Relaxed structures: Nb2Cr2CN

Biaxial strain was applied to Nb2Cr2CN in the (001) plane. Positive strain is tensile. The atoms and the rest of the lattice relaxed, so that the only stress is the imposed one.

Nb2Cr2CN (P4mm), -0.75% biaxial strain in the (001) plane, relaxed in r2SCAN (VASP):
{"group": "P4mm", "cell": {"a": 3.023, "c": 7.334}, "sites": [["C", "1a", 0, 0, 0.1411], ["Cr", "1a", 0, 0, 0.4209], ["Cr", "1b", 0.5, 0.5, 0.5811], ["N", "1b", 0.5, 0.5, 0.8563], ["Nb", "1a", 0, 0, 0.8283], ["Nb", "1b", 0.5, 0.5, 0.1723]]}

Nb2Cr2CN (P4mm), -0.75% biaxial strain in the (001) plane, relaxed in PBEsol (VASP):
{"group": "P4mm", "cell": {"a": 3.014, "c": 7.249}, "sites": [["C", "1a", 0, 0, 0.1427], ["Cr", "1a", 0, 0, 0.4201], ["Cr", "1b", 0.5, 0.5, 0.5819], ["N", "1b", 0.5, 0.5, 0.8553], ["Nb", "1a", 0, 0, 0.8317], ["Nb", "1b", 0.5, 0.5, 0.1684]]}

Nb2Cr2CN (P4mm), -0.75% biaxial strain in the (001) plane, relaxed in LDA (SIESTA):
{"group": "P4mm", "cell": {"a": 3.004, "c": 7.203}, "sites": [["C", "1a", 0, 0, 0.1431], ["Cr", "1a", 0, 0, 0.4207], ["Cr", "1b", 0.5, 0.5, 0.5814], ["N", "1b", 0.5, 0.5, 0.8547], ["Nb", "1a", 0, 0, 0.8314], ["Nb", "1b", 0.5, 0.5, 0.1687]]}

Nb2Cr2CN (P4mm), -1.5% biaxial strain in the (001) plane, relaxed in r2SCAN (VASP):
{"group": "P4mm", "cell": {"a": 3.0, "c": 7.368}, "sites": [["C", "1a", 0, 0, 0.1403], ["Cr", "1a", 0, 0, 0.4207], ["Cr", "1b", 0.5, 0.5, 0.5814], ["N", "1b", 0.5, 0.5, 0.8565], ["Nb", "1a", 0, 0, 0.8276], ["Nb", "1b", 0.5, 0.5, 0.1736]]}

Nb2Cr2CN (P4mm), -1.5% biaxial strain in the (001) plane, relaxed in PBEsol (VASP):
{"group": "P4mm", "cell": {"a": 2.991, "c": 7.281}, "sites": [["C", "1a", 0, 0, 0.1417], ["Cr", "1a", 0, 0, 0.4197], ["Cr", "1b", 0.5, 0.5, 0.5823], ["N", "1b", 0.5, 0.5, 0.8558], ["Nb", "1a", 0, 0, 0.831], ["Nb", "1b", 0.5, 0.5, 0.1696]]}

Nb2Cr2CN (P4mm), -1.5% biaxial strain in the (001) plane, relaxed in LDA (SIESTA):
{"group": "P4mm", "cell": {"a": 2.981, "c": 7.235}, "sites": [["C", "1a", 0, 0, 0.1421], ["Cr", "1a", 0, 0, 0.4203], ["Cr", "1b", 0.5, 0.5, 0.5818], ["N", "1b", 0.5, 0.5, 0.8552], ["Nb", "1a", 0, 0, 0.8306], ["Nb", "1b", 0.5, 0.5, 0.1699]]}

Nb2Cr2CN (P4mm), -2.25% biaxial strain in the (001) plane, relaxed in r2SCAN (VASP):
{"group": "P4mm", "cell": {"a": 2.978, "c": 7.403}, "sites": [["C", "1a", 0, 0, 0.1393], ["Cr", "1a", 0, 0, 0.4206], ["Cr", "1b", 0.5, 0.5, 0.5816], ["N", "1b", 0.5, 0.5, 0.8567], ["Nb", "1a", 0, 0, 0.8268], ["Nb", "1b", 0.5, 0.5, 0.175]]}

Nb2Cr2CN (P4mm), -2.25% biaxial strain in the (001) plane, relaxed in PBEsol (VASP):
{"group": "P4mm", "cell": {"a": 2.968, "c": 7.312}, "sites": [["C", "1a", 0, 0, 0.1409], ["Cr", "1a", 0, 0, 0.4194], ["Cr", "1b", 0.5, 0.5, 0.5825], ["N", "1b", 0.5, 0.5, 0.8561], ["Nb", "1a", 0, 0, 0.8304], ["Nb", "1b", 0.5, 0.5, 0.1707]]}

Nb2Cr2CN (P4mm), -2.25% biaxial strain in the (001) plane, relaxed in LDA (SIESTA):
{"group": "P4mm", "cell": {"a": 2.959, "c": 7.269}, "sites": [["C", "1a", 0, 0, 0.1409], ["Cr", "1a", 0, 0, 0.4199], ["Cr", "1b", 0.5, 0.5, 0.5822], ["N", "1b", 0.5, 0.5, 0.8558], ["Nb", "1a", 0, 0, 0.8298], ["Nb", "1b", 0.5, 0.5, 0.1714]]}

Nb2Cr2CN (P4mm), -2.25% biaxial strain in the (001) plane, other dimensions held, relaxed in r2SCAN (VASP):
{"group": "P4mm", "cell": {"a": 2.978, "c": 7.299}, "sites": [["C", "1a", 0, 0, 0.1394], ["Cr", "1a", 0, 0, 0.4207], ["Cr", "1b", 0.5, 0.5, 0.5812], ["N", "1b", 0.5, 0.5, 0.8574], ["Nb", "1a", 0, 0, 0.8275], ["Nb", "1b", 0.5, 0.5, 0.1737]]}

Nb2Cr2CN (P4mm), -2.25% biaxial strain in the (001) plane, other dimensions held, relaxed in PBEsol (VASP):
{"group": "P4mm", "cell": {"a": 2.968, "c": 7.215}, "sites": [["C", "1a", 0, 0, 0.141], ["Cr", "1a", 0, 0, 0.4197], ["Cr", "1b", 0.5, 0.5, 0.5821], ["N", "1b", 0.5, 0.5, 0.8565], ["Nb", "1a", 0, 0, 0.8306], ["Nb", "1b", 0.5, 0.5, 0.17]]}

Nb2Cr2CN (P4mm), -2.25% biaxial strain in the (001) plane, other dimensions held, relaxed in LDA (SIESTA):
{"group": "P4mm", "cell": {"a": 2.959, "c": 7.171}, "sites": [["C", "1a", 0, 0, 0.1413], ["Cr", "1a", 0, 0, 0.4203], ["Cr", "1b", 0.5, 0.5, 0.5817], ["N", "1b", 0.5, 0.5, 0.8561], ["Nb", "1a", 0, 0, 0.8303], ["Nb", "1b", 0.5, 0.5, 0.1704]]}
